MnFeCoNi (P3m1)

This crystal was modelled from MnFePdNi (P3m1; itself made from MnFe3 by substitution) by replacing Pd by Co.

Structure relaxed by PBEsol in the program VASP. Relaxed separately: the machine-learned potential MACE-MPA-0.

Computing times, on virtual CPUs of a shared server
Method | k-points | One run
PBEsol (VASP) | 18×18×5 | 3.1 min on 6 CPUs
MACE-MPA-0 | n/a | under 1 s on 1 CPU
One run is the wall time to compute the 4-atom cell from scratch, at fixed geometry with those k-points, plus any analysis of its bands, orbitals and charges, which differs between methods.

The formation energy's elemental references include antiferromagnetic fcc Mn. The plasma energy is the unscreened one, from the bands' slopes on the Fermi surface, which was sampled on a fine grid of its own, and not on the k-mesh. It is not the plasmon's energy, which is shifted by transitions between bands. Among metals that have been measured, Drude fits to optical data mostly come within 10% of such values for simple and noble metals. They are up to about 40% lower for transition metals and their compounds, and lower still for strongly correlated ones. The mean over directions is a root mean square. Bulk MnFeCoNi was computed with parallel spins. At its relaxed geometry under PBEsol, one antiparallel start ends about 20 meV per magnetic atom higher, and no other order was tried.

The crystal is trigonal (P3m1). Its primitive cell in extended XYZ format, in Å:
4
Lattice="2.4448 0 0 -1.2224 2.1172 0 0 0 7.8514" pbc="T T T"
Mn 0 0 0.061
Fe 1.222 0.706 1.924
Ni 1.222 0.706 5.906
Co 0 0 3.886

At 0 K, MACE-MPA-0 finds no imaginary vibration in a supercell of 64 atoms.

Property | PBEsol | MACE-MPA-0
Formation energy (eV/atom) | 0.004 | 0.044
Spin moment per atom (μB) | 0.40 | n/a
Volume per atom (Å³) | 10.16 | 11.02
Drude plasma energy (mean over directions), in eV | 5.11 | n/a

It has no band gap in PBEsol, and the states at the Fermi level are mainly Co d, Ni d, Mn d and Fe d. In Quantum ESPRESSO, PBEsol gives a spin moment per atom of 0.46 μB.

A sample of this composition has been made, with a cell that fits Fm-3m (quoted by Kitagawa, 2022).